Co2FeVO6 (P-1)

The starting structure is that of MnVO3 (P21/m), with Mn replaced by Co, and the V on one of its sites replaced by Fe.

Method
VASP relaxed the atoms and the lattice in PBE+U, with PBE PAW potentials (O, V_pv, Fe_pv, Co), a 520 eV cutoff, Gaussian smearing of 0.05 eV, U = 3.25 eV on V d, U = 5.3 eV on Fe d, U = 3.32 eV on Co d and 5×3×4 k-points along the computed cell's own vectors. r2SCAN was run once at that geometry, with no U, from the same starting spins. The spins are collinear and spin–orbit coupling is left out, so no moment has an orbital part. An atom's moment is the part within a sphere round it, so the atoms' moments needn't add up to the cell's. In a test, such moments on V to Ni lay typically 0.2 to 0.4 μB from measured ordered moments. In a test, a search of spin orders like the one below ended with antiparallel spins for three in four known antiferromagnets, and with parallel ones for seven in eight ferromagnets.

Computing times, on virtual CPUs of a shared Intel Xeon server
Method | k-points | Work | Runs | Total CPU time
PBE+U (VASP) | 5×3×4 | 1 cell of 20 atoms, relaxed | 17 | 8.8 h
r2SCAN (VASP) | 5×3×4 | 1 cell of 20 atoms, fixed geometry | 1 | 64 min
A total includes any relaxation, mostly from another method's geometry, and further runs for band edges, spin states, other properties or references, whose cells and meshes can differ.

A machine-learned potential finds that the relaxed structure, once disturbed, distorts and gains about 15 meV per atom or more. The relaxed crystal lies within 0.1 Å of the higher symmetry P21/m. In a test of crystals so near a higher symmetry, about one in twenty had stopped over 1 meV per atom short of its minimum. The PBE+U formation energy is against the pure elements, each relaxed by the same method but with no U on V, Fe or Co. It includes the fitted corrections of Wang et al. (2021) that the Materials Project uses: −0.687 eV for each O, −1.700 eV for each V, −2.256 eV for each Fe and −1.638 eV for each Co. In a test on known compounds, such values lay typically 0.05 eV per atom from measured enthalpies, and over 0.18 in one case of ten. It doesn't show whether the crystal is stable against other compounds.

Results
Net spin moment of the 20-atom cell: PBE+U gives 0.00 μB, r2SCAN gives 0.00 μB
Formation energy: PBE+U gives −1.687 eV/atom
Volume: PBE+U gives 10.03 Å³ per atom

In PBE+U the state given has antiparallel spins that cancel, and a gap at the computed k-points. Its spins started with sizes of 5 μB on Fe and 4 μB on Co. The crystal was first relaxed from a start with parallel spins, and two other patterns of signs were then tried at that geometry. The lower lay 38 meV per atom of Co or Fe below the first state, so it was relaxed in its turn and is the one given. The first had parallel spins, with a net moment of 22.00 μB for this cell. An order that wasn't tried may lie lower. The relaxation kept the symmetry of the atoms and their starting spins. Any distortions of under 0.02 Å were then averaged out. The crystal started in the space group P21/m and ended in P-1. That change may belong to this one state at 0 K, and need not be seen in a sample.

Structure
The crystal is triclinic (P-1). Its 20-atom cell in fractional coordinates:
a, b, c = 5.188, 7.431, 5.203 Å; α, β, γ = 89.88°, 90.8°, 90.39°
O 0.8868 0.7497 0.933
O 0.6054 0.7504 0.4282
O 0.1132 0.2503 0.067
O 0.3946 0.2496 0.5718
O 0.3146 0.9443 0.8388
O 0.154 0.5567 0.3162
O 0.6849 0.439 0.1621
O 0.8462 0.0612 0.6846
O 0.6854 0.0557 0.1612
O 0.846 0.4433 0.6838
O 0.3151 0.561 0.8379
O 0.1538 0.9388 0.3154
V 0 0.5 0
V 0 0 0
Fe 0.5 0 0.5
Fe 0.5 0.5 0.5
Co 0.5108 0.754 0.0387
Co 0.4892 0.246 0.9613
Co 0.98 0.7459 0.5321
Co 0.02 0.2541 0.4679

Spin moments in μB, in the same order of atoms:
PBE+U: 0.01 −0.01 0.01 −0.01 0.11 −0.09 −0.03 0.04 0.11 −0.09 −0.03 0.04 −0.09 0.04 4.26 −4.26 2.69 2.69 −2.68 −2.68
r2SCAN: 0.00 −0.01 0.00 −0.01 0.15 −0.14 −0.03 0.04 0.15 −0.14 −0.03 0.04 −0.08 0.02 4.03 −4.03 2.64 2.64 −2.63 −2.63